Tetragonal AgLaCuGa2 from first principles

This crystal was derived from MgLaCuGa2 (I-4m2) by replacing Mg by Ag.

r2SCAN: meta-GGA DFT (our DFT code), gave the structure
PBEsol: plane-wave DFT (our DFT code), relaxed for itself

Computing times, on virtual CPUs of a shared AMD EPYC server
Method | k-points | One run
r2SCAN (our DFT code) | 9×9×9 | 47 s on 1 CPU
PBEsol (our DFT code) | 9×9×9 | 34 s on 1 CPU
LAK (VASP) | 9×9×9 | not given
HSE06 (our DFT code) | 7×7×7 | 56 s on 4 CPUs
One run is the wall time to compute the 5-atom cell from scratch, at fixed geometry with those k-points, plus any analysis of its bands, orbitals and charges, which differs between methods.

The plasma energy is the unscreened one, from the bands' slopes on the Fermi surface, which was sampled on a fine grid of its own, and not on the k-mesh. It is not the plasmon's energy, which is shifted by transitions between bands. Among metals that have been measured, Drude fits to optical data mostly come within 10% of such values for simple and noble metals. They are up to about 40% lower for transition metals and their compounds, and lower still for strongly correlated ones. The mean over directions is a root mean square. The product ρλ of resistivity and mean free path follows from the Fermi surface alone, which was sampled on a fine grid of its own, and not on the k-mesh. It assumes one mean free path λ for all electrons, and gives neither ρ nor λ by itself. The smaller it is, the less resistivity a thin film's or wire's surfaces add. As a guide to real films it is rough: among metals that have been measured, fits to resistivity against thickness match it for some, and are larger for most, at times tenfold. The mean over directions is a harmonic one, and can be far from the value in any one direction: here the values in the basal plane and along c differ by a factor of up to 1.6.

Tetragonal, I-4m2 (No. 119), with a = 4.428 Å, c = 10.101 Å
Ag 2c (0, 1/2, 1/4)
Cu 2d (1/2, 0, 1/4)
Ga 4e (0, 0, 0.3773)
La 2a (0, 0, 0)

Formation energy (eV/atom): r2SCAN gives −0.443, PBEsol gives −0.421
Volume per atom (Å³): r2SCAN gives 19.81, PBEsol gives 19.24
Drude plasma energy (mean over directions), in eV: r2SCAN gives 5.43, PBEsol gives 5.33
Resistivity times mean free path, ρλ (mean over directions), in 10⁻¹⁶ Ω m²: r2SCAN gives 12.2, PBEsol gives 11.6

It has no band gap in r2SCAN. It has none in HSE06 either.

At 0 K, PBEsol in the program VASP finds no imaginary vibration at the zone centre.